Relaxed structures: WMoCo6

A uniaxial stress strained WMoCo6 along [0001]. Positive strain is tensile. The atoms and the rest of the lattice relaxed, so that the only stress is the imposed one.

WMoCo6 (P-6m2), -2% uniaxial strain along [0001], spin-polarized, relaxed in PBE (VASP):
{"group": "P-6m2", "cell": {"a": 5.128, "c": 4.005}, "sites": [["Co", "3j", 0.1709, 0.3419, 0], ["Co", "3k", 0.0107, 0.5053, 0.5], ["Mo", "1b", 0, 0, 0.5], ["W", "1e", "2/3", "1/3", 0]]}

WMoCo6 (P-6m2), -1% uniaxial strain along [0001], spin-polarized, relaxed in PBE (VASP):
{"group": "P-6m2", "cell": {"a": 5.115, "c": 4.046}, "sites": [["Co", "3j", 0.1709, 0.3417, 0], ["Co", "3k", 0.0104, 0.5052, 0.5], ["Mo", "1b", 0, 0, 0.5], ["W", "1e", "2/3", "1/3", 0]]}

WMoCo6 (P-6m2), +1% uniaxial strain along [0001], spin-polarized, relaxed in PBE (VASP):
{"group": "P-6m2", "cell": {"a": 5.091, "c": 4.128}, "sites": [["Co", "3j", 0.1708, 0.3415, 0], ["Co", "3k", 0.01, 0.505, 0.5], ["Mo", "1b", 0, 0, 0.5], ["W", "1e", "2/3", "1/3", 0]]}

WMoCo6 (P-6m2), +2% uniaxial strain along [0001], spin-polarized, relaxed in PBE (VASP):
{"group": "P-6m2", "cell": {"a": 5.08, "c": 4.169}, "sites": [["Co", "3j", 0.1707, 0.3414, 0], ["Co", "3k", 0.0097, 0.5049, 0.5], ["Mo", "1b", 0, 0, 0.5], ["W", "1e", "2/3", "1/3", 0]]}

WMoCo6 (P-6m2), +2% uniaxial strain along [0001], other dimensions held, spin-polarized, relaxed in PBE (VASP):
{"group": "P-6m2", "cell": {"a": 5.103, "c": 4.169}, "sites": [["Co", "3j", 0.1707, 0.3413, 0], ["Co", "3k", 0.0097, 0.5048, 0.5], ["Mo", "1b", 0, 0, 0.5], ["W", "1e", "2/3", "1/3", 0]]}
